Crystal record: RbKP2F8 (C2)

This crystal was built from KAsF4 (C2) by replacing 50% of the K by Rb in an ordered pattern, then replacing As by P.

The geometry is from r2SCAN (our DFT code, 500 eV cutoff) under symmetry constraints. Single-point runs followed with the hybrid HSE06 (our DFT code). Values from PBEsol (our DFT code) follow a separate relaxation.

Computing times, on virtual CPUs of a shared AMD EPYC server
Method | k-points | One run
r2SCAN (our DFT code) | 6×6×4 | 1.7 min on 1 CPU
PBEsol (our DFT code) | 6×6×4 | 77 s on 1 CPU
r2SCAN+D3(BJ) (our DFT code) | 6×6×4 | 98 s on 2 CPUs
HSE06 (our DFT code) | 3×3×2 | 50 s on 1 CPU
HISS+SOC (our DFT code) | 3×3×2 | 3.1 min on 2 CPUs
HSE06+BSE (VASP) | 5×5×3 | not given
One run is the wall time to compute the 12-atom cell from scratch, at fixed geometry with those k-points, plus any analysis of its bands, orbitals and charges, which differs between methods. The time of a method with +BSE in its name includes its semilocal bands and screening, but not the run whose gap it borrows.

The formation energy's elemental references include orthorhombic P.

{"space_group": "C2 (No. 5)", "abc_angstrom": [10.948, 4.712, 8.281], "angles": [90, 105.19, 90], "sites": [["F", "4c", 0.0864, 0.4589, 0.2056], ["F", "4c", 0.423, 0.4608, 0.3138], ["F", "4c", 0.257, 0.264, 0.402], ["F", "4c", 0.2531, 0.2826, 0.1066], ["Rb", "2a", 0, 0.9609, 0], ["K", "2b", 0, 0.4641, 0.5], ["P", "4c", 0.2549, 0.4971, 0.259]]}

K has 8 F at 2.81 to 2.93 Å; P has 4 F at 1.61 to 1.79 Å.

Property | r2SCAN | HSE06 | PBEsol
Band gap (eV) | 4.96 | 6.04 | 4.47
Formation energy (eV/atom) | −2.661 | n/a | −2.519
Volume per atom (Å³) | 17.18 | n/a | 17.62
Mean static permittivity | 6.3 | n/a | 7.4
Bulk modulus (GPa) | n/a | n/a | 14
Harmonic-mean electron mass (m_e) | 1.606 | n/a | 1.719

In r2SCAN the gap is indirect; the valence edge is mainly F p and P s. Excitons were added by the Bethe-Salpeter equation (HSE06+BSE, in VASP), on PBEsol bands moved rigidly to the gap of HSE06. In tests, such excitons' binding energies lay up to 35% above those of published calculations. The ions are held still. In a polar crystal their screening weakens the real binding, at times severalfold if it is well under 1 eV. The equation's k-mesh and limited bands can put its refractive index 5% off, or 10% near the absorption edge. HSE06's gap is often 1 to 3 eV too narrow in a wide-gap crystal, and about 1 eV in a thin film, which puts the excitons too low by as much, and an index up to 15% too high. In HSE06+BSE, the lowest direct exciton's binding energy is 2.20 eV, the lowest bright exciton's energy is 4.04 eV and the mean refractive index at 589 nm is 1.58. The binding energy counts from the smallest direct gap, and that exciton is bright.

At 0 K, r2SCAN finds no imaginary vibration at the zone centre, though the machine-learned potential PET-MAD-S 1.6 finds a vibration that is very soft or unstable.